Computed properties of PTaC2 (R3m)

This crystal was derived from SbVC2 (R3m; itself made from SiC by substitution) by replacing V by Ta, then replacing Sb by P.

VASP relaxed the cell in PBE+D3(BJ), with PBE PAW potentials (C, P, Ta_pv), a 520 eV cutoff, Gaussian smearing of 0.1 eV. That geometry also served for r2SCAN+rVV10+SOC (our DFT code). A copy was also relaxed with PBEsol+D3(BJ)+SOC (our DFT code).

Computing times, on virtual CPUs of a shared Intel Xeon (Granite Rapids) server
Method | k-points | One run
PBE+D3(BJ) (VASP) | 11×11×11 | not given
PBEsol+D3(BJ)+SOC (our DFT code) | 11×11×11 | 1.8 min on 1 CPU
r2SCAN+rVV10+SOC (our DFT code) | 11×11×11 | 3.8 min on 1 CPU
HSE06 (our DFT code) | 6×6×6 | 1.8 min on 1 CPU
One run is the wall time to compute the 4-atom cell from scratch, at fixed geometry with those k-points, plus any analysis of its bands, orbitals and charges, which differs between methods.

The density of states is a broadened average over interpolated bands, and can be 20% or more from the value at the Fermi level itself. The formation energy's elemental references include diamond-cubic C and orthorhombic P. The Fermi velocity is from interpolated bands, which at times puts it 10 to 20% too low.

Property | PBE+D3(BJ) | r2SCAN+rVV10+SOC | PBEsol+D3(BJ)+SOC
Formation energy (eV/atom) | 0.333 | n/a | n/a
Volume per atom (Å³) | 11.52 | n/a | 11.26
Density of states at E_F (states/eV per atom) | 0.72 | 0.61 | 0.64
Mean Fermi velocity (10⁵ m/s) | 2.5 | 2.6 | 2.6

It has no band gap in PBE+D3(BJ), and the states at the Fermi level are mainly Ta d.

In PBE+D3(BJ) it is unstable against its elements.

Trigonal, R3m (No. 160, hexagonal axes), with a = 3.034 Å, c = 17.341 Å
C 3a (0, 0, 0.0200), 3a (0, 0, 0.4906)
Ta 3a (0, 0, 0.6198)
P 3a (0, 0, 0.1196)